Computed properties of Co3Ni4Cu (P4mm)

The starting structure is that of Ni (Fm-3m), with 1/8 of the Ni replaced by Cu and 3/8 of the Ni replaced by Co in one ordered arrangement.

How was it computed?
VASP relaxed the cell in PBE, with PBE PAW potentials (Co, Ni, Cu), a 500 eV cutoff, Gaussian smearing of 0.1 eV. A copy was also relaxed with the machine-learned potential PET-OMat-S.

Computing times, on virtual CPUs of a shared server
Method | k-points | One run
PBE (VASP) | 15×15×3 | 3.4 min on 8 CPUs
PET-OMat-S | n/a | under 1 s on 1 CPU
One run is the wall time to compute the 8-atom cell from scratch, at fixed geometry with those k-points, plus any analysis of its bands, orbitals and charges, which differs between methods.

The density of states is a broadened average over interpolated bands, and can be 20% or more from the value at the Fermi level itself. The spins were started parallel, and another order may lie lower. The k-mesh alone can make changes of about 3% in the density of states, so its trend here is hardly resolved.

Where are the atoms?
The crystal is tetragonal (P4mm). Its primitive cell in extended XYZ format, in Å:
8
Lattice="2.4896 0 0 0 0 -2.4896 0 14.2161 0" pbc="T T T"
Co 1.245 5.423 -1.245
Co 0 7.109 0
Co 0 10.664 0
Ni 0 14.196 0
Ni 1.245 1.717 -1.245
Ni 1.245 8.899 -1.245
Ni 1.245 12.414 -1.245
Cu 0 3.549 0

What does the calculation predict?
Formation energy (eV/atom): PBE gives 0.027, PET-OMat-S gives 0.027
Spin moment per atom (μB): PBE gives 0.92
Volume per atom (Å³): PBE gives 11.01, PET-OMat-S gives 10.92
Bulk modulus (GPa): PET-OMat-S gives 184
Density of states at E_F (states/eV per atom): PBE gives 1.22

It has no band gap in PBE, and the states at the Fermi level are mainly Ni d and Co d.

What is known of its stability?
At 0 K, PET-OMat-S finds no imaginary vibration at the zone centre. In PBE it is unstable against its elements.